Relaxed structures: TaSiC2

In TaSiC2 at 6 GPa, every Ta atom was replaced by Zr, Nb, Mo or Hf. Each began in the structure of TaSiC2, and the atoms and the lattice relaxed at 6 GPa within its symmetry.

ZrSiC2 (P63mc), at 6 GPa, relaxed in PBE:
{"group": "P6_3mc", "cell": {"a": 3.27, "c": 11.195}, "sites": [["C", "2a", 0, 0, 0.0183], ["C", "2b", "1/3", "2/3", 0.2358], ["Si", "2a", 0, 0, 0.1868], ["Zr", "2b", "1/3", "2/3", 0.435]]}

NbSiC2 (P63mc), at 6 GPa, relaxed in PBE:
{"group": "P6_3mc", "cell": {"a": 3.174, "c": 11.047}, "sites": [["C", "2a", 0, 0, 0.0151], ["C", "2b", "1/3", "2/3", 0.2381], ["Nb", "2b", "1/3", "2/3", 0.4335], ["Si", "2a", 0, 0, 0.1893]]}

MoSiC2 (P63mc), at 6 GPa, relaxed in PBE:
{"group": "P6_3mc", "cell": {"a": 3.084, "c": 11.094}, "sites": [["C", "2a", 0, 0, 0.0155], ["C", "2b", "1/3", "2/3", 0.2399], ["Mo", "2b", "1/3", "2/3", 0.431], ["Si", "2a", 0, 0, 0.1895]]}

HfSiC2 (P63mc), at 6 GPa, relaxed in PBE:
{"group": "P6_3mc", "cell": {"a": 3.266, "c": 11.088}, "sites": [["C", "2a", 0, 0, 0.0168], ["C", "2b", "1/3", "2/3", 0.2371], ["Hf", "2b", "1/3", "2/3", 0.4355], ["Si", "2a", 0, 0, 0.1866]]}
